Computed properties of Sr3SnTiO7 (I4mm)

This crystal was modelled from Sr3ZrTiO7 (I4mm; itself made from Sr3Ti2O7 by substitution) by replacing Zr by Sn.

Structure relaxed by PBEsol in the program VASP. Also run on that structure: r2SCAN (VASP). Relaxed separately: the machine-learned potential MACE-MPA-0.

Computing times, on virtual CPUs of a shared server
Method | k-points | One run
PBEsol (VASP) | 7×7×7 | 5.3 min on 1 CPU
r2SCAN (VASP) | 7×7×7 | 5.7 min on 2 CPUs
MACE-MPA-0 | n/a | under 1 s on 1 CPU
One run is the wall time to compute the 12-atom cell from scratch, at fixed geometry with those k-points, plus any analysis of its bands, orbitals and charges, which differs between methods.

A machine-learned potential finds that this structure, once disturbed, distorts and gains at least 14 meV per atom.

The crystal is tetragonal (I4mm). Its primitive cell in POSCAR format:
Sr3SnTiO7
1.0
0 -3.9866 0
-3.9866 0 0
1.9933 -1.9933 -10.2006
O Ti Sr Sn
7 1 3 1
Direct
0.4025 0.0975 0.195
0.807 0.193 0.3861
0.9966 0.0034 0.0069
0.0962 0.4038 0.8076
0.5962 0.9038 0.8076
0.9025 0.5975 0.195
0.1996 0.8004 0.6007
0.9008 0.0992 0.1984
0.3176 0.6824 0.3649
0.496 0.504 0.0081
0.6871 0.3129 0.6258
0.098 0.902 0.8039

Ti has 6 O at 1.91 to 1.99 Å; Sn has 6 O at 1.99 to 2.07 Å.

Property | Method and value
Band gap (eV) | PBEsol gives 1.89, r2SCAN gives 2.36
Formation energy (eV/atom) | PBEsol gives −2.816, MACE-MPA-0 gives −2.836
Volume per atom (Å³) | PBEsol gives 13.51, MACE-MPA-0 gives 13.99
Harmonic-mean electron mass (m_e) | PBEsol gives 0.642
Harmonic-mean hole mass (m_e) | PBEsol gives 1.39

In PBEsol the gap is indirect; the valence edge is mainly O p; the conduction edge is mainly Ti d.

At 0 K, MACE-MPA-0 finds it unstable, with imaginary vibration at the zone centre (down to 134i cm⁻¹).